Relaxed structures: LaBiScAlO6

In LaBiScAlO6, every Bi atom was replaced by Y or In. Each began in the structure of LaBiScAlO6, and the atoms and the lattice relaxed within its symmetry.

LaYScAlO6 (I-4), held on the lattice of LaBiScAlO6, relaxed in PBEsol (VASP):
{"group": "I-4", "cell": {"a": 5.48, "c": 7.85}, "sites": [["Al", "2b", 0, 0, 0.5], ["La", "2d", 0, 0.5, 0.75], ["O", "4e", 0, 0, 0.2602], ["O", "8g", 0.1718, 0.3077, 0.4868], ["Sc", "2a", 0, 0, 0], ["Y", "2c", 0, 0.5, 0.25]]}
